SnHg2Zn2Se5 (R3m)

This crystal was derived from CdHg2Zn2S5 (R3m; itself made from ZnS by substitution) by replacing S by Se, then replacing Cd by Sn.

r2SCAN: meta-GGA DFT (our DFT code), gave the structure
HSE06: hybrid DFT (VASP), at the r2SCAN geometry
PBEsol: plane-wave DFT (our DFT code), relaxed for itself

Computing times, on virtual CPUs of a shared AMD EPYC server
Method | k-points | One run
r2SCAN (our DFT code) | 7×7×7 | 3.7 min on 1 CPU
PBEsol (our DFT code) | 7×7×7 | 2.5 min on 1 CPU
MS0 (VASP) | 7×7×7 | not given
r2SCAN+rVV10 (our DFT code) | 7×7×7 | 1.9 min on 1 CPU
HSE06 (VASP) | 4×4×4 | not given
One run is the wall time to compute the 10-atom cell from scratch, at fixed geometry with those k-points, plus any analysis of its bands, orbitals and charges, which differs between methods.

A machine-learned potential finds that this structure, once disturbed, distorts and gains at least 45 meV per atom. Spin-orbit coupling is left out of the properties listed below, though the crystal holds Hg.

The crystal is trigonal (R3m). Its primitive cell in POSCAR format:
SnHg2Zn2Se5
1.0
-4.1739 0 0
2.0869 -3.6147 0
2.0869 1.2049 18.4909
Se Zn Sn Hg
5 2 1 2
Direct
0.6072 0.3036 0.9108
0.8259 0.913 0.7389
0.0444 0.5222 0.5666
0.576 0.788 0.364
0.1072 0.0536 0.1608
0.5168 0.2584 0.7753
0.7356 0.8678 0.6033
0.9943 0.9971 0.9914
0.9467 0.4733 0.42
0.4793 0.7397 0.219

Zn has 4 Se at 2.50 to 2.51 Å; Sn has 4 Se at 2.83 to 3.13 Å; Hg has 4 Se at 2.62 to 2.71 Å.

At 0 K, r2SCAN finds a vibration that is very soft or unstable.

Property | Method and value
Band gap (eV) | r2SCAN gives 0.14, HSE06 gives 0.56, PBEsol gives 0.00
Formation energy (eV/atom) | r2SCAN gives −0.427, PBEsol gives −0.337
Volume per atom (Å³) | r2SCAN gives 27.90, PBEsol gives 27.27
Highest TO phonon at Γ (cm⁻¹) | PBEsol gives 211

The r2SCAN gap is so narrow that the bands may be crossed or inverted.